PbGe3Si2N8 (R3m)

PbGe3Si2N8 was built from SnGe3Si2N8 (R3m; itself made from Ge3N4 by substitution) by replacing Sn by Pb.

r2SCAN: meta-GGA DFT (our DFT code), gave the structure
HSE06: hybrid DFT (VASP), at the r2SCAN geometry

Computing times, on virtual CPUs of a shared AMD EPYC server
Method | k-points | One run
r2SCAN (our DFT code) | 5×5×5 | 48 s on 1 CPU
MS2 (VASP) | 5×5×5 | not given
HSE06 (VASP) | 3×3×3 | not given
revPBE0+SOC (our DFT code) | 3×3×3 | 4 min on 2 CPUs
One run is the wall time to compute the 14-atom cell from scratch, at fixed geometry with those k-points, plus any analysis of its bands, orbitals and charges, which differs between methods.

Spin-orbit coupling is left out of the properties listed below, though the crystal holds Pb. For the thermal conductivity, force constants were fitted to randomly displaced supercells, with k-meshes of their own, for the phonons' Boltzmann equation with three-phonon, four-phonon and isotope scattering. The crystal is perfect, ordered and at its 0 K volume, and conduction and scattering by electrons are left out. With r2SCAN or PBEsol, half of about 90 measured crystals came within a fifth and nine in ten within a factor of 2, not counting the softest and most anharmonic, for which no value is given. A random alloy can conduct several times less than an ordered one, and tens of times less if its masses differ widely. A learned potential lacks long-range dipole forces, and is typically 10 to 25% from DFT.

The crystal is trigonal (R3m). Its primitive cell in fractional coordinates:
a, b, c = 5.854, 5.854, 5.854 Å; α, β, γ = 60.23°, 60.23°, 60.23°
N 0.1008 0.6793 0.1008
N 0.6295 0.6295 0.6295
N 0.6345 0.6345 0.1109
N 0.1109 0.6345 0.6345
N 0.1008 0.1008 0.6793
N 0.6793 0.1008 0.1008
N 0.6345 0.1109 0.6345
N 0.1072 0.1072 0.1072
Si 0.877 0.877 0.877
Si 0.5015 0.5015 0.5015
Ge 0.8757 0.8757 0.3726
Ge 0.3726 0.8757 0.8757
Ge 0.8757 0.3726 0.8757
Pb 0.2503 0.2503 0.2503

Property | r2SCAN | HSE06
Band gap (eV) | 2.04 | 2.99
Formation energy (eV/atom) | −0.109 | n/a
Volume per atom (Å³) | 10.19 | n/a
Mean lattice thermal conductivity at 300 K (W/(m K)) | 13.3 | n/a

In r2SCAN the gap is nearly direct; the valence edge is mainly N p; the conduction edge is mainly Pb s and N s. The cohesive energies that follow leave out zero-point motion and spin-orbit coupling. Auxiliary-field quantum Monte Carlo (AFQMC, in our DFT code with VASP) gives a cohesive energy of 4.70 ± 0.07 eV/atom at the r2SCAN geometry, while PBEsol gives 5.09, r2SCAN gives 4.52, Hartree-Fock gives 2.11 and the RPA on Hartree-Fock's orbitals gives 4.12.

At 0 K, r2SCAN finds no imaginary vibration at the zone centre.